Computed properties of TiTaAgAl (P4mm)

TiTaAgAl was modelled from TiTaCuAl (P4mm; itself made from TiAl by substitution) by replacing Cu by Ag.

The geometry is from PBEsol (420 eV cutoff) under symmetry constraints. Values from the machine-learned potential SevenNet-l3i5 follow a separate relaxation.

Computing times, on virtual CPUs of a shared Intel Xeon (Granite Rapids) server
Method | k-points | One run
PBEsol | 13×13×5 | 34 s on 1 CPU
r2SCAN | 13×13×5 | 22 s on 1 CPU
SevenNet-l3i5 | n/a | under 1 s on 1 CPU
One run is the wall time to compute the 4-atom cell from scratch, at fixed geometry with those k-points, plus any analysis of its bands, orbitals and charges, which differs between methods.

The plasma energy is the unscreened one, from the bands' slopes on the Fermi surface, which was sampled on a fine grid of its own, and not on the k-mesh. It is not the plasmon's energy, which is shifted by transitions between bands. Among metals that have been measured, Drude fits to optical data mostly come within 10% of such values for simple and noble metals. They are up to about 40% lower for transition metals and their compounds, and lower still for strongly correlated ones. The mean over directions is a root mean square, and can be far from the value in any one direction: here the values in the basal plane and along c differ by a factor of up to 2.0. Spin-orbit coupling can matter with Ta: in tests on metals with 5d elements, it lowered the plasma energy by 5% typically and 17% at most. The resistivity is only the part that phonons cause in a perfect, ordered crystal, by the Boltzmann equation with harmonic phonons and no thermal expansion. In tests, half of 39 compounds measured 1.2 to 2 times PBEsol's, in part from their defects. A third measured more, carbides often several times as much, and a few somewhat less. Spin-orbit coupling is left out, and can matter with Ta: in tests with Ta, W, Re, Ir and Pt, leaving it out put the resistivity 4 to 36% low. The mean over directions is the inverse of the mean conductivity, and is near a polycrystal's value.

data_TiTaAgAl
_symmetry_space_group_name_H-M 'P4mm'
_symmetry_Int_Tables_number 99
_cell_length_a 2.814
_cell_length_b 2.814
_cell_length_c 8.221
_cell_angle_alpha 90
_cell_angle_beta 90
_cell_angle_gamma 90
loop_
_atom_site_label
_atom_site_fract_x
_atom_site_fract_y
_atom_site_fract_z
Al1 0 0 0.4971
Ti1 0.5 0.5 0.2598
Ag1 0 0 0.0033
Ta1 0.5 0.5 0.7399

Property | PBEsol | SevenNet-l3i5
Formation energy (eV/atom) | −0.102 | −0.150
Volume per atom (Å³) | 16.27 | 17.08
Resistivity from phonons at 300 K (mean over directions), in μΩ cm | 33.6 | n/a
Drude plasma energy (mean over directions), in eV | 4.07 | n/a

It has no band gap in PBEsol, and the states at the Fermi level are mainly Ti d and Ta d.

At 0 K, PBEsol finds no imaginary vibration in a supercell of 128 atoms.